Relaxed structures: BaRh2Zn

The amount of Ag in BaRh2Zn was varied, by putting it in place of one Rh atom in cells of 32, 16 and 8 atoms. In each cell the atoms and the lattice relaxed.

BaRh2Zn (R-3m), relaxed in PBEsol:
{"group": "R-3m", "cell": {"a": 4.423, "c": 16.23}, "sites": [["Ba", "3a", 0, 0, 0], ["Rh", "6c", 0, 0, 0.1768], ["Zn", "3b", 0, 0, 0.5]]}

BaRh2Zn (R-3m), relaxed in HSE06:
{"group": "R-3m", "cell": {"a": 4.471, "c": 16.276}, "sites": [["Ba", "3a", 0, 0, 0], ["Rh", "6c", 0, 0, 0.1758], ["Zn", "3b", 0, 0, 0.5]]}

BaRh2Zn (R-3m), relaxed in HISS:
{"group": "R-3m", "cell": {"a": 4.468, "c": 16.204}, "sites": [["Ba", "3a", 0, 0, 0], ["Rh", "6c", 0, 0, 0.1754], ["Zn", "3b", 0, 0, 0.5]]}

Ag substituting for Rh in BaRh2Zn (R-3m), 6.25% Ag, relaxed in r2SCAN:
{"group": "R3m", "cell": {"a": 8.921, "c": 32.996}, "sites": [["Ag", "3a", 0, 0, 0.5955], ["Ba", "3a", 0, 0, 0.0011], ["Ba", "3a", 0, 0, 0.4979], ["Ba", "9b", 0.0006, 0.5003, 0.4992], ["Ba", "9b", 0.0094, 0.5047, 0.0012], ["Rh", "3a", 0, 0, 0.0882], ["Rh", "3a", 0, 0, 0.4115], ["Rh", "3a", 0, 0, 0.9125], ["Rh", "9b", 0.0038, 0.5019, 0.5885], ["Rh", "9b", 0.007, 0.5035, 0.9113], ["Rh", "9b", 0.1667, 0.3334, 0.745], ["Rh", "9b", 0.1667, 0.3335, 0.4211], ["Zn", "3a", 0, 0, 0.2473], ["Zn", "3a", 0, 0, 0.749], ["Zn", "9b", 0.0004, 0.5002, 0.7503], ["Zn", "9b", 0.1667, 0.3335, 0.5825]]}

Ag substituting for Rh in BaRh2Zn (R-3m), 6.25% Ag, relaxed in PBEsol:
{"group": "R3m", "cell": {"a": 8.864, "c": 32.526}, "sites": [["Ag", "3a", 0, 0, 0.0962], ["Ba", "3a", 0, 0, 0.5009], ["Ba", "3a", 0, 0, 0.9984], ["Ba", "9b", 0.0007, 0.5003, 0.9993], ["Ba", "9b", 0.0101, 0.505, 0.5009], ["Rh", "3a", 0, 0, 0.4123], ["Rh", "3a", 0, 0, 0.5884], ["Rh", "3a", 0, 0, 0.9113], ["Rh", "9b", 0.0034, 0.5017, 0.0887], ["Rh", "9b", 0.0065, 0.5032, 0.411], ["Rh", "9b", 0.1667, 0.3334, 0.2448], ["Rh", "9b", 0.1667, 0.3335, 0.9213], ["Zn", "3a", 0, 0, 0.2488], ["Zn", "3a", 0, 0, 0.7471], ["Zn", "9b", 0.0002, 0.5001, 0.7491], ["Zn", "9b", 0.0003, 0.5001, 0.2503]]}

Ag substituting for Rh in BaRh2Zn (R-3m), 6.25% Ag, relaxed in HSE06:
{"group": "R3m", "cell": {"a": 8.967, "c": 32.703}, "sites": [["Ag", "3a", 0, 0, 0.4054], ["Ba", "3a", 0, 0, 0.5035], ["Ba", "3a", 0, 0, 0.9985], ["Ba", "9b", 0.167, 0.334, 0.8345], ["Ba", "9b", 0.1719, 0.3438, 0.3317], ["Rh", "3a", 0, 0, 0.087], ["Rh", "3a", 0, 0, 0.5887], ["Rh", "3a", 0, 0, 0.9121], ["Rh", "9b", 0, 0.5, 0.9127], ["Rh", "9b", 0.1667, 0.3334, 0.9211], ["Rh", "9b", 0.1686, 0.3371, 0.7452], ["Rh", "9b", 0.1699, 0.3399, 0.4213], ["Zn", "3a", 0, 0, 0.2509], ["Zn", "3a", 0, 0, 0.7526], ["Zn", "9b", 0.0016, 0.5008, 0.7508], ["Zn", "9b", 0.167, 0.3339, 0.5831]]}

Ag substituting for Rh in BaRh2Zn (R-3m), 6.25% Ag, relaxed in HISS:
{"group": "R3m", "cell": {"a": 8.961, "c": 32.566}, "sites": [["Ag", "3a", 0, 0, 0.9056], ["Ba", "3a", 0, 0, 0.0037], ["Ba", "3a", 0, 0, 0.4984], ["Ba", "9b", 0.1669, 0.3338, 0.3346], ["Ba", "9b", 0.172, 0.3439, 0.8316], ["Rh", "3a", 0, 0, 0.0886], ["Rh", "3a", 0, 0, 0.4123], ["Rh", "3a", 0, 0, 0.5868], ["Rh", "9b", 0.0001, 0.5, 0.4128], ["Rh", "9b", 0.1667, 0.3334, 0.4209], ["Rh", "9b", 0.1684, 0.3368, 0.2454], ["Rh", "9b", 0.17, 0.3399, 0.9212], ["Zn", "3a", 0, 0, 0.2525], ["Zn", "3a", 0, 0, 0.7508], ["Zn", "9b", 0.0022, 0.5011, 0.2508], ["Zn", "9b", 0.167, 0.334, 0.0832]]}

Ag substituting for Rh in BaRh2Zn (R-3m), 12.5% Ag, relaxed in r2SCAN:
{"group": "R3m", "cell": {"a": 8.94, "c": 16.502}, "sites": [["Ag", "3a", 0, 0, 0.693], ["Ba", "3a", 0, 0, 0.499], ["Ba", "9b", 0.1719, 0.3439, 0.8338], ["Rh", "3a", 0, 0, 0.324], ["Rh", "9b", 0.1687, 0.3373, 0.0099], ["Rh", "9b", 0.17, 0.34, 0.6549], ["Zn", "3a", 0, 0, 0.9922], ["Zn", "9b", 0.1669, 0.3338, 0.3321]]}

Ag substituting for Rh in BaRh2Zn (R-3m), 12.5% Ag, relaxed in PBEsol:
{"group": "R3m", "cell": {"a": 8.879, "c": 16.256}, "sites": [["Ag", "3a", 0, 0, 0.6942], ["Ba", "3a", 0, 0, 0.4995], ["Ba", "9b", 0.1723, 0.3447, 0.8336], ["Rh", "3a", 0, 0, 0.3235], ["Rh", "9b", 0.1683, 0.3366, 0.0104], ["Rh", "9b", 0.1696, 0.3393, 0.6542], ["Zn", "3a", 0, 0, 0.9915], ["Zn", "9b", 0.1669, 0.3339, 0.3322]]}

Ag substituting for Rh in BaRh2Zn (R-3m), 12.5% Ag, relaxed in HSE06:
{"group": "R3m", "cell": {"a": 8.992, "c": 16.378}, "sites": [["Ag", "3a", 0, 0, 0.693], ["Ba", "3a", 0, 0, 0.4977], ["Ba", "9b", 0.1726, 0.3451, 0.8339], ["Rh", "3a", 0, 0, 0.3241], ["Rh", "9b", 0.1692, 0.3385, 0.0087], ["Rh", "9b", 0.1699, 0.3398, 0.6563], ["Zn", "3a", 0, 0, 0.9917], ["Zn", "9b", 0.0001, 0.5, 0.9988]]}

Ag substituting for Rh in BaRh2Zn (R-3m), 12.5% Ag, relaxed in HISS:
{"group": "R3m", "cell": {"a": 8.987, "c": 16.309}, "sites": [["Ag", "3a", 0, 0, 0.6931], ["Ba", "3a", 0, 0, 0.4978], ["Ba", "9b", 0.1726, 0.3452, 0.8339], ["Rh", "3a", 0, 0, 0.3243], ["Rh", "9b", 0.1696, 0.3392, 0.0084], ["Rh", "9b", 0.1699, 0.3397, 0.6565], ["Zn", "3a", 0, 0, 0.9918], ["Zn", "9b", 0.0002, 0.5001, 0.9988]]}

Ag substituting for Rh in BaRh2Zn (R-3m), 25% Ag, relaxed in r2SCAN:
8
Lattice="-4.4776 0 0 2.2388 -3.8777 0 0 2.5851 11.021" pbc="T T T"
Ba 0 0 0.077
Rh 0 -2.585 2.569
Zn -2.239 -1.293 2.759
Rh 0 0 2.89
Ba 0 -2.585 5.487
Rh -2.239 -1.293 7.95
Zn 0 0 8.096
Ag -2.239 1.293 8.746

Ag substituting for Rh in BaRh2Zn (R-3m), 25% Ag, relaxed in PBEsol:
8
Lattice="-4.446 0 0 2.223 -3.8504 0 0 2.5669 10.8482" pbc="T T T"
Ba 0 0 0.064
Rh 0 -2.567 2.519
Zn -2.223 -1.283 2.718
Rh 0 0 2.854
Ba 0 -2.567 5.406
Rh -2.223 -1.283 7.815
Zn 0 0 7.977
Ag -2.223 1.283 8.616

Ag substituting for Rh in BaRh2Zn (R-3m), 25% Ag, relaxed in HSE06:
8
Lattice="-4.5071 0 0 2.2535 -3.9032 0 0 2.6022 10.9466" pbc="T T T"
Ba 0 0 0.096
Rh 0 -2.602 2.561
Zn -2.254 -1.301 2.746
Rh 0 0 2.858
Ba 0 -2.602 5.429
Rh -2.254 -1.301 7.895
Zn 0 0 8.038
Ag -2.254 1.301 8.69

Ag substituting for Rh in BaRh2Zn (R-3m), 25% Ag, relaxed in HISS:
8
Lattice="-4.5007 0 0 2.2504 -3.8977 0 0 2.5985 10.9183" pbc="T T T"
Ba 0 0 0.096
Rh 0 -2.598 2.566
Zn -2.25 -1.299 2.74
Rh 0 0 2.847
Ba 0 -2.598 5.419
Rh -2.25 -1.299 7.855
Zn 0 0 8.016
Ag -2.25 1.299 8.675
